Crystal record: MnFeNi2 (I-4m2)

The starting structure is that of Ni3Fe (I4/mmm), with 1/3 of the Ni replaced by Mn in one ordered arrangement.

Method
We optimised the atoms and lattice with plane-wave PBEsol in Quantum ESPRESSO, keeping the symmetry. For comparison we relaxed it with the machine-learned potential MACE-MPA-0.

Computing times, on virtual CPUs of a shared server
Method | k-points | One run
PBEsol (Quantum ESPRESSO) | 14×14×14 | 5.7 min on 16 CPUs
MACE-MPA-0 | n/a | under 1 s on 1 CPU
One run is the wall time to compute the 4-atom cell from scratch, at fixed geometry with those k-points, plus any analysis of its bands, orbitals and charges, which differs between methods.

The density of states is a broadened average over interpolated bands, and can be 20% or more from the value at the Fermi level itself. The formation energy's elemental references include antiferromagnetic fcc Mn. The Fermi velocity is from interpolated bands, which at times puts it 10 to 20% too low. Bulk MnFeNi2 was computed with parallel spins. At its relaxed geometry under PBEsol, one antiparallel start ends about 35 meV per magnetic atom lower, so the moment, gap and stability given are not the ground state's.

Properties
Property | PBEsol | MACE-MPA-0
Formation energy (eV/atom) | 0.035 | −0.026
Spin moment per atom (μB) | 1.80 | n/a
Volume per atom (Å³) | 11.24 | 11.64
Bulk modulus (GPa) | n/a | 159
Density of states at E_F (states/eV per atom) | 0.80 | n/a
Mean Fermi velocity (10⁵ m/s) | 2.8 | n/a

It has no band gap in PBEsol, and the states at the Fermi level are mainly Ni d, Mn d and Fe d. In GPAW, PBEsol gives a density of states at E_F of 0.98 states/eV per atom.

Stability
At 0 K, MACE-MPA-0 finds no imaginary vibration in a supercell of 32 atoms. In PBEsol it is unstable against its elements.

Structure
Tetragonal, I-4m2 (No. 119), with a = 3.496 Å, c = 7.359 Å
Mn 2d (1/2, 0, 1/4)
Fe 2a (0, 0, 0)
Ni 2b (0, 0, 1/2), 2c (0, 1/2, 1/4)